Relaxed structures: KTlI2

One point defect at a time was put into KTlI2: K-on-Tl antisite; Cu interstitial. The perfect cell has 32 atoms. Its lattice was held, and the atoms relaxed.

A neutral K-on-Tl antisite in KTlI2 (P4/mmm), 32-atom cell, relaxed in PBE (VASP):
{"group": "I4/mmm", "cell": {"a": 12.211, "c": 17.211}, "sites": [["I", "16n", 0, 0.2495, 0.376], ["I", "16n", 0, 0.2508, 0.1252], ["K", "2a", 0, 0, 0], ["K", "4d", 0, 0.5, 0.25], ["K", "4e", 0, 0, 0.2519], ["K", "8f", 0.25, 0.25, 0.25], ["Tl", "2b", 0, 0, 0.5], ["Tl", "4c", 0, 0.5, 0], ["Tl", "8h", 0.2482, 0.2482, 0.5]]}

A neutral Cu interstitial in KTlI2 (P4/mmm), 32-atom cell, spin-polarized, relaxed in PBE (VASP):
33
Lattice="8.6348 0 8.6054 0 8.6348 8.6054 -8.6348 0 8.6054" pbc="T T T"
K 0 4.292 4.438
I -2.16 2.117 6.478
I 2.16 2.117 6.478
Tl -4.188 0.014 8.647
Tl 4.188 0.014 8.647
Tl -4.201 4.41 8.615
Tl 4.201 4.41 8.615
Tl 0 4.207 8.659
Tl 0 8.507 8.908
I -2.144 2.094 10.687
I 2.144 2.094 10.687
I -6.45 2.06 10.829
I 6.45 2.06 10.829
I -2.192 6.344 10.857
I 2.192 6.344 10.857
K -4.39 4.297 12.88
K 0 4.322 12.921
K 4.39 4.297 12.88
K -4.253 8.499 12.916
K 4.253 8.499 12.916
K 0 8.58 13.014
I -2.36 2.104 14.834
I 2.36 2.104 14.834
I -6.476 6.438 15.141
I -2.175 6.426 15.138
I 2.175 6.426 15.138
I 6.476 6.438 15.141
Cu 0 2.034 15.801
Tl 0 8.367 17.245
Tl 0 4.031 17.668
I -2.199 6.47 19.451
I 2.199 6.47 19.451
K 0 8.541 21.458
